Relaxed structures: Ti2CN

A uniaxial stress strained Ti2CN along [100]. Positive strain is tensile. Indices refer to the conventional cell of the ordered crystal (C2/m). On the cubic axes of the simpler crystal in which C and N aren't told apart, [100] is of the type <332>. The atoms and the rest of the lattice relaxed, so that the only stress is the imposed one.

Ti2CN (C2/m), relaxed in r2SCAN (VASP):
{"group": "C2/m", "cell": {"a": 10.046, "b": 3.029, "c": 5.251, "beta": 100.08}, "sites": [["C", "4i", 0.1257, 0.5, 0.8738], ["N", "4i", 0.1239, 0, 0.3768], ["Ti", "2a", 0, 0, 0], ["Ti", "2d", 0, 0.5, 0.5], ["Ti", "4i", 0.2491, 0, 0.7515]]}

Ti2CN (C2/m), -3% uniaxial strain along [100], relaxed in r2SCAN (VASP):
{"group": "C2/m", "cell": {"a": 9.744, "b": 3.049, "c": 5.279, "beta": 99.8}, "sites": [["C", "4i", 0.1256, 0.5, 0.8736], ["N", "4i", 0.124, 0, 0.3771], ["Ti", "2a", 0, 0, 0], ["Ti", "2d", 0, 0.5, 0.5], ["Ti", "4i", 0.2496, 0, 0.7516]]}

Ti2CN (C2/m), -3% uniaxial strain along [100], relaxed in PBEsol (GPAW):
{"group": "C2/m", "cell": {"a": 9.675, "b": 3.031, "c": 5.242, "beta": 99.83}, "sites": [["C", "4i", 0.1256, 0.5, 0.8738], ["N", "4i", 0.1241, 0, 0.3767], ["Ti", "2a", 0, 0, 0], ["Ti", "2d", 0, 0.5, 0.5], ["Ti", "4i", 0.25, 0, 0.7504]]}

Ti2CN (C2/m), -1.5% uniaxial strain along [100], relaxed in r2SCAN (VASP):
{"group": "C2/m", "cell": {"a": 9.895, "b": 3.038, "c": 5.264, "beta": 99.93}, "sites": [["C", "4i", 0.1256, 0.5, 0.8737], ["N", "4i", 0.124, 0, 0.3769], ["Ti", "2a", 0, 0, 0], ["Ti", "2d", 0, 0.5, 0.5], ["Ti", "4i", 0.2494, 0, 0.7515]]}

Ti2CN (C2/m), -1.5% uniaxial strain along [100], relaxed in PBEsol (GPAW):
{"group": "C2/m", "cell": {"a": 9.824, "b": 3.019, "c": 5.227, "beta": 99.94}, "sites": [["C", "4i", 0.1256, 0.5, 0.8739], ["N", "4i", 0.124, 0, 0.3765], ["Ti", "2a", 0, 0, 0], ["Ti", "2d", 0, 0.5, 0.5], ["Ti", "4i", 0.2498, 0, 0.7504]]}

Ti2CN (C2/m), +1.5% uniaxial strain along [100], relaxed in r2SCAN (VASP):
{"group": "C2/m", "cell": {"a": 10.196, "b": 3.02, "c": 5.238, "beta": 100.27}, "sites": [["C", "4i", 0.1257, 0.5, 0.8739], ["N", "4i", 0.1238, 0, 0.3766], ["Ti", "2a", 0, 0, 0], ["Ti", "2d", 0, 0.5, 0.5], ["Ti", "4i", 0.2488, 0, 0.7514]]}

Ti2CN (C2/m), +1.5% uniaxial strain along [100], relaxed in PBEsol (GPAW):
{"group": "C2/m", "cell": {"a": 10.124, "b": 2.997, "c": 5.2, "beta": 100.24}, "sites": [["C", "4i", 0.1257, 0.5, 0.874], ["N", "4i", 0.1239, 0, 0.3762], ["Ti", "2a", 0, 0, 0], ["Ti", "2d", 0, 0.5, 0.5], ["Ti", "4i", 0.2494, 0, 0.7503]]}

Ti2CN (C2/m), +3% uniaxial strain along [100], relaxed in r2SCAN (VASP):
{"group": "C2/m", "cell": {"a": 10.347, "b": 3.011, "c": 5.227, "beta": 100.49}, "sites": [["C", "4i", 0.1258, 0.5, 0.8739], ["N", "4i", 0.1237, 0, 0.3765], ["Ti", "2a", 0, 0, 0], ["Ti", "2d", 0, 0.5, 0.5], ["Ti", "4i", 0.2485, 0, 0.7513]]}

Ti2CN (C2/m), +3% uniaxial strain along [100], relaxed in PBEsol (GPAW):
{"group": "C2/m", "cell": {"a": 10.273, "b": 2.987, "c": 5.188, "beta": 100.43}, "sites": [["C", "4i", 0.1257, 0.5, 0.8741], ["N", "4i", 0.1238, 0, 0.3761], ["Ti", "2a", 0, 0, 0], ["Ti", "2d", 0, 0.5, 0.5], ["Ti", "4i", 0.2491, 0, 0.7502]]}

Ti2CN (C2/m), +3% uniaxial strain along [100], other dimensions held, relaxed in r2SCAN (VASP):
{"group": "C2/m", "cell": {"a": 10.347, "b": 3.029, "c": 5.255, "beta": 100.38}, "sites": [["C", "4i", 0.1258, 0.5, 0.8739], ["N", "4i", 0.1237, 0, 0.3767], ["Ti", "2a", 0, 0, 0], ["Ti", "2d", 0, 0.5, 0.5], ["Ti", "4i", 0.2484, 0, 0.7515]]}

Ti2CN (C2/m), +3% uniaxial strain along [100], other dimensions held, relaxed in PBEsol (GPAW):
{"group": "C2/m", "cell": {"a": 10.273, "b": 3.007, "c": 5.218, "beta": 100.37}, "sites": [["C", "4i", 0.1257, 0.5, 0.8741], ["N", "4i", 0.1238, 0, 0.3762], ["Ti", "2a", 0, 0, 0], ["Ti", "2d", 0, 0.5, 0.5], ["Ti", "4i", 0.2491, 0, 0.7504]]}
